Crystal record: BaHF (F-43m)

This crystal was built from CaHF (F-43m; itself made from CaF2 by substitution) by replacing Ca by Ba.

How was it computed?
PBEsol: plane-wave DFT (VASP), gave the structure
G0W0@PBE: many-body GW (ABINIT), at the PBEsol geometry
PET-MAD-S 1.6: machine-learned potential, relaxed for itself
TPSS: meta-GGA DFT (Quantum ESPRESSO), at the PBEsol geometry

Computing times, on virtual CPUs of a shared server
Method | k-points | One run
PBEsol (VASP) | 10×10×10 | not given
TPSS (Quantum ESPRESSO) | 10×10×10 | 9 min on 2 CPUs
HSE06@PBE (GPAW) | 6×6×6 | not given
G0W0@PBE (ABINIT) | 5×5×5 | not given
PET-MAD-S 1.6 | n/a | under 1 s on 1 CPU
One run is the wall time to compute the 3-atom cell from scratch, at fixed geometry with those k-points, plus any analysis of its bands, orbitals and charges, which differs between methods.

The G0W0@PBE k-mesh misses a band edge, which was reached by a step of 0.08 eV along the PBEsol bands.

Where are the atoms?
The crystal is cubic (F-43m). Its primitive cell in fractional coordinates:
a, b, c = 4.388, 4.388, 4.388 Å; α, β, γ = 60°, 60°, 60°
H 0.25 0.25 0.25
F 0.75 0.75 0.75
Ba 0 0 0

Ba has 4 F at 2.69 and 4 H at 2.69 Å.

What is known of its stability?
At 0 K, PBEsol finds no imaginary vibration at the zone centre.

What does the calculation predict?
Property | Method and value
Band gap (eV) | PBEsol gives 3.63, G0W0@PBE gives 6.36, TPSS gives 4.37
Formation energy (eV/atom) | PBEsol gives −2.174, PET-MAD-S 1.6 gives −2.425
Volume per atom (Å³) | PBEsol gives 19.91, PET-MAD-S 1.6 gives 20.09
Mean static permittivity | PBEsol gives 9.1
Bulk modulus (GPa) | PBEsol gives 46, PET-MAD-S 1.6 gives 42
Harmonic-mean electron mass (m_e) | PBEsol gives 1.642, TPSS gives 1.550
Long-wavelength refractive index | PBEsol gives 1.72

In PBEsol the gap is indirect; the conduction edge is mainly Ba d and F p.

What has been measured?
A sample of this composition has been made, with a cell that fits Pnma (Tsuchiya et al., 2021).